Relaxed structures: Bi2Se3O10

In Bi2Se3O10, one O atom in 20 (site 4 of 5) was replaced by P or As. All runs used one cell of 30 atoms, in which the atoms and the lattice relaxed.

P substituting for O (site 4 of 5) in Bi2Se3O10 (C2/c), 1 in 20, spin-polarized, relaxed in HSE06:
30
Lattice="0.1878 7.9358 0.0217 -3.1037 -0.052 7.6001 7.966 -3.7758 0.0704" pbc="T T T"
O 4.835 -0.705 0.064
Se 5.834 0.691 0.298
O 7.485 -2.147 0.588
P 2.557 1.915 0.892
Bi 2.361 -1.262 1.165
O 6.021 4.106 1.684
O 5.375 1.15 1.861
Se 7.209 -3.006 1.963
O 1.622 4.928 2.116
O 0.491 -0.228 2.302
Bi 4.169 2.788 2.821
O 3.692 -1.522 3.03
O -0.867 1.772 3.19
Se 0.834 4.577 3.594
O 3.316 0.954 3.816
O 1.81 3.188 3.968
Se 4.314 -0.428 4.124
O 5.995 2.192 4.658
O 1.456 5.687 4.68
Bi 0.853 1.369 4.907
O 4.584 4.272 5.406
O 3.571 -0.839 5.617
O -0.333 3.054 5.631
Se -2.11 7.094 5.755
O -0.92 0.023 5.915
Bi 2.757 5.401 6.534
O 1.926 1.758 6.907
Se -0.939 3.623 7.124
O -2.392 6.403 7.224
O 0.243 4.811 7.551

P substituting for O (site 4 of 5) in Bi2Se3O10 (C2/c), 1 in 20, spin-polarized, relaxed in PBEsol:
30
Lattice="0.1399 7.7796 0.012 -2.995 -0.0438 7.5248 7.7774 -3.7454 0.102" pbc="T T T"
O 4.691 -0.756 0.129
Se 5.738 0.659 0.318
O 7.42 -2.093 0.535
P 2.538 1.83 0.923
Bi 2.365 -1.2 1.138
O 5.774 4.088 1.539
Se 7.053 -2.926 1.929
O 5.326 1.132 1.901
O 1.542 4.757 2.068
O 0.444 -0.258 2.338
Bi 4.047 2.84 2.843
O 3.655 -1.597 3.014
O -0.861 1.835 3.137
Se 0.748 4.481 3.575
O 3.182 0.914 3.736
Se 4.261 -0.436 4.09
O 1.829 3.154 4.058
O 5.849 2.018 4.639
O 1.347 5.678 4.622
Bi 0.879 1.246 4.842
O 4.508 4.192 5.312
O -0.443 2.93 5.522
O 3.524 -0.81 5.616
Se -2.085 6.888 5.734
O -0.798 -0.092 6.028
Bi 2.617 5.201 6.472
O 1.886 1.748 6.854
Se -0.976 3.507 7.054
O -2.486 6.211 7.2
O 0.261 4.715 7.417

P substituting for O (site 4 of 5) in Bi2Se3O10 (C2/c), 1 in 20, spin-polarized, relaxed in r2SCAN:
30
Lattice="0.1736 7.7848 0.0212 -3.0805 -0.0465 7.5962 7.8417 -3.7152 0.0416" pbc="T T T"
O 4.753 -0.714 0.065
Se 5.8 0.676 0.301
O 7.408 -2.09 0.529
P 2.505 1.884 0.902
Bi 2.351 -1.198 1.153
O 5.852 4.062 1.562
Se 7.077 -2.936 1.911
O 5.332 1.145 1.86
O 1.575 4.792 2.085
O 0.433 -0.273 2.327
Bi 4.085 2.82 2.818
O 3.666 -1.586 3.027
O -0.889 1.775 3.178
Se 0.765 4.494 3.569
O 3.232 0.914 3.741
O 1.802 3.146 4.028
Se 4.26 -0.451 4.115
O 1.359 5.66 4.634
O 5.875 2.079 4.67
Bi 0.883 1.264 4.9
O 4.544 4.26 5.335
O 3.468 -0.804 5.609
O -0.399 2.948 5.584
Se -2.105 6.941 5.789
O -0.856 -0.049 6.017
Bi 2.63 5.237 6.501
O 1.928 1.764 6.879
Se -1.012 3.545 7.063
O -2.487 6.294 7.264
O 0.189 4.749 7.47

As substituting for O (site 4 of 5) in Bi2Se3O10 (C2/c), 1 in 20, spin-polarized, relaxed in HSE06:
30
Lattice="0.1045 8.1657 -0.0594 -2.92 -0.1026 7.5745 7.9266 -3.9693 0.2652" pbc="T T T"
O 4.958 -0.87 0.405
As 2.971 1.902 0.627
O 7.529 -2.441 0.716
Se 6.087 0.368 0.768
Bi 2.358 -1.304 1.258
O 5.954 4.033 1.708
Se 7.192 -3.252 2.1
O 1.577 5.079 2.072
O 5.456 1.023 2.184
O 0.529 -0.232 2.324
Bi 4.231 2.793 2.965
O 3.648 -1.501 3.137
O -0.961 1.741 3.092
Se 0.852 4.675 3.577
O 1.815 3.269 3.87
O 3.318 0.962 4.003
Se 4.315 -0.434 4.237
O 1.518 5.75 4.669
O 6.05 2.194 4.804
Bi 0.771 1.473 4.929
O -0.497 3.204 5.516
O 4.567 4.23 5.523
O 3.658 -0.946 5.749
Se -2.066 7.278 5.707
O -0.821 0.029 5.93
Bi 2.799 5.483 6.526
O 1.355 1.759 7.002
Se -0.907 3.763 7.082
O -2.324 6.588 7.173
O 0.279 4.987 7.381

As substituting for O (site 4 of 5) in Bi2Se3O10 (C2/c), 1 in 20, spin-polarized, relaxed in PBEsol:
30
Lattice="0.0199 7.987 -0.0859 -2.8159 -0.0965 7.4968 7.7421 -3.9635 0.2962" pbc="T T T"
O 4.784 -0.927 0.403
As 2.913 1.813 0.642
O 7.479 -2.371 0.665
Se 5.965 0.349 0.68
Bi 2.356 -1.27 1.267
O 5.669 4.028 1.562
O 1.385 4.889 2.002
Se 7.044 -3.142 2.064
O 5.403 0.977 2.161
O 0.483 -0.202 2.369
O -0.925 1.873 3.032
Bi 4.123 2.765 2.966
O 3.634 -1.661 3.135
Se 0.701 4.533 3.551
O 3.163 0.855 3.872
O 1.81 3.2 3.942
Se 4.268 -0.492 4.189
O 1.336 5.715 4.589
Bi 0.792 1.344 4.847
O 5.838 1.901 4.822
O -0.601 3.06 5.435
O 4.459 4.063 5.444
O 3.627 -0.954 5.742
Se -2.078 7.012 5.697
O -0.681 -0.137 6.028
Bi 2.596 5.25 6.437
O 1.415 1.781 6.928
Se -0.993 3.62 7.014
O -2.443 6.355 7.179
O 0.23 4.871 7.266

As substituting for O (site 4 of 5) in Bi2Se3O10 (C2/c), 1 in 20, spin-polarized, relaxed in r2SCAN:
30
Lattice="0.0737 7.9711 -0.0604 -2.9077 -0.0902 7.577 7.8125 -3.9034 0.2286" pbc="T T T"
O 4.88 -0.893 0.402
O 7.507 -2.374 0.639
As 2.951 1.858 0.611
Se 6.05 0.346 0.754
Bi 2.356 -1.258 1.26
O 5.789 3.989 1.582
Se 7.096 -3.153 2.029
O 1.505 4.89 2.043
O 5.434 1.012 2.178
O 0.479 -0.264 2.36
Bi 4.152 2.801 2.948
O 3.64 -1.611 3.144
O -0.939 1.788 3.061
Se 0.751 4.566 3.559
O 3.216 0.894 3.878
O 1.793 3.216 3.972
Se 4.259 -0.469 4.218
O 1.372 5.721 4.616
O 5.87 2.011 4.842
Bi 0.779 1.365 4.915
O -0.608 3.07 5.469
O 4.511 4.179 5.47
O 3.547 -0.902 5.74
Se -2.098 7.067 5.763
O -0.76 -0.073 6.021
Bi 2.634 5.294 6.477
O 1.355 1.799 6.987
Se -1.022 3.654 7.024
O -2.445 6.431 7.245
O 0.177 4.9 7.3
